Relaxed structures: Pd2Ni2SiGe3

The amount of Mn in strained Pd2Ni2SiGe3 was varied, by putting it in place of one Ni atom (next to 4 Ge, 4 Pd and 2 Si) in cells of 32 and 16 atoms. In each cell the atoms and the lattice normal to the strained plane relaxed.

Pd2Ni2SiGe3 (Pm), under +3% of biaxial strain in the (001) plane (on the ordered crystal's own axes), relaxed in PBEsol:
{"group": "Pm", "cell": {"a": 5.649, "b": 3.59, "c": 5.747, "beta": 90.42}, "sites": [["Ge", "1a", 0.1878, 0, 0.5904], ["Ge", "1a", 0.6779, 0, 0.9058], ["Ge", "1b", 0.8209, 0.5, 0.4037], ["Ni", "1a", 0.0117, 0, 0.1897], ["Ni", "1b", 0.4931, 0.5, 0.6943], ["Pd", "1a", 0.5013, 0, 0.308], ["Pd", "1b", 0.9939, 0.5, 0.8233], ["Si", "1b", 0.3135, 0.5, 0.0848]]}

Mn substituting for Ni (next to 4 Ge, 4 Pd and 2 Si) in Pd2Ni2SiGe3 (Pm), under +3% of biaxial strain in the (001) plane (on the ordered crystal's own axes), 12.5% Mn, spin-polarized, relaxed in PBEsol:
32
Lattice="0 -5.6167 -5.7618 0 5.6805 -5.7783 7.1798 -5.6486 0.0082" pbc="T T T"
Si 5.381 -3.824 -11.04
Ni 0 0.117 -10.437
Pd 3.581 -2.756 -9.761
Ge 1.806 -0.954 -9.208
Ge 3.567 -4.534 -8.139
Ge 0 1.112 -8.11
Ni 1.766 -2.837 -7.525
Ni 5.378 -2.809 -7.52
Pd 1.8 -5.649 -6.766
Pd 5.348 -5.638 -6.814
Pd 1.832 0.01 -6.822
Pd 5.38 -0.001 -6.774
Ge 3.605 -7.442 -6.304
Ge 0 -1.757 -6.294
Ge 3.575 -1.794 -6.312
Ge 0 3.871 -6.318
Si 1.799 -3.856 -5.27
Si 5.386 -3.856 -5.273
Si 1.794 1.792 -5.282
Ni 3.613 -5.558 -4.667
Mn 0 0.107 -4.704
Ni 3.567 0.091 -4.675
Pd 0 -2.818 -3.99
Pd 3.599 -2.788 -3.991
Pd 0 2.883 -3.997
Ge 5.391 -6.654 -3.415
Ge 1.788 -1.005 -3.424
Ge 5.374 -0.986 -3.438
Ge 3.613 -4.566 -2.369
Ge 0 1.045 -2.399
Ni 5.413 -2.869 -1.754
Ni 1.802 -2.841 -1.75

Mn substituting for Ni (next to 4 Ge, 4 Pd and 2 Si) in Pd2Ni2SiGe3 (Pm), under +3% of biaxial strain in the (001) plane (on the ordered crystal's own axes), 25% Mn, spin-polarized, relaxed in PBEsol:
16
Lattice="3.5899 -5.6486 0.0107 3.5899 5.6486 -0.0107 -3.5899 -0.0345 5.7973" pbc="T T T"
Si 1.769 1.773 0.476
Si 5.41 1.773 0.476
Ni 0 0.037 1.115
Mn 3.59 0.095 1.088
Pd 3.59 -2.841 1.801
Pd 3.59 2.844 1.756
Ge 1.792 -1.043 2.366
Ge 1.798 4.605 2.356
Ge 0 1.038 3.445
Ge 3.59 1.055 3.385
Ni 1.762 -2.888 4.037
Ni 1.827 2.76 4.026
Pd -1.841 -0.064 4.763
Pd 1.841 -0.064 4.763
Ge 0 3.775 5.228
Ge 0 -1.833 5.279
